Computed properties of Pb2Sn2ZnTe5 (P3m1)

Pb2Sn2ZnTe5 was built from Pb2Sn2HgS5 (Cm; itself made from PbS by substitution) by replacing S by Te, then replacing Hg by Zn.

Our DFT code relaxed the cell in r2SCAN, with our DFT code's soft PAW datasets, plane waves to 500 eV, Gaussian smearing of 0.02 eV. A copy was also relaxed with the hybrid HSE06 (VASP) and PBEsol (our DFT code).

Computing times, on virtual CPUs of a shared AMD EPYC server
Method | k-points | One run
r2SCAN (our DFT code) | 6×6×1 | 36 s on 1 CPU
PBEsol (our DFT code) | 6×6×1 | 25 s on 1 CPU
r2SCAN+SOC (our DFT code) | 6×6×1 | 62 s on 2 CPUs
HLE17 (VASP) | 6×6×1 | not given
r2SCANh (VASP) | 4×4×1 | not given
HSE06 (VASP) | 4×4×1 | not given
HSE06 (our DFT code) | 4×4×1 | 60 s on 2 CPUs
One run is the wall time to compute the 10-atom cell from scratch, at fixed geometry with those k-points, plus any analysis of its bands, orbitals and charges, which differs between methods. Semilocal runs correct the energies, forces and stresses of HSE06 (VASP) and HSE06 (our DFT code) for a coarse k-mesh, and a single run's time leaves them out.

An atom moved by 1.2 Å as the cell relaxed, so its bonds may not be those that it was built with. Spin-orbit coupling is left out of the properties listed below, though the crystal holds Pb and Te. The HSE06 k-mesh is coarse, which can put its gap about 0.05 eV off.

Property | Method and value
Band gap (eV) | r2SCAN gives 0.80, HSE06 gives 0.93, PBEsol gives 0.45
Formation energy (eV/atom) | r2SCAN gives −0.394, HSE06 gives −0.389, PBEsol gives −0.312
Volume per atom (Å³) | r2SCAN gives 33.47, HSE06 gives 33.29, PBEsol gives 31.93
Bulk modulus (GPa) | PBEsol gives 40
Harmonic-mean electron mass (m_e) | HSE06 gives 0.187

In r2SCAN the gap is nearly direct; the valence edge is mainly Te p and Sn s; the conduction edge is mainly Pb p and Sn p. mBJ in the program VASP has no result, as it failed a test of convergence.

At 0 K, r2SCAN finds no imaginary vibration at the zone centre.

The crystal is trigonal (P3m1). Its primitive cell in POSCAR format:
Pb2Sn2ZnTe5
1.0
0.1132 -3.883 -2.2428
0.1132 -3.883 2.2428
-19.2021 -0.5596 0
Te Sn Zn Pb
5 2 1 2
Direct
0.3189 0.3189 0.8836
0.9856 0.9856 0.6681
0.3189 0.3189 0.4854
0.9856 0.9856 0.29
0.6523 0.6523 0.0935
0.6523 0.6523 0.4044
0.3189 0.3189 0.2065
0.3189 0.3189 0.6234
0.9856 0.9856 0.0049
0.6523 0.6523 0.7957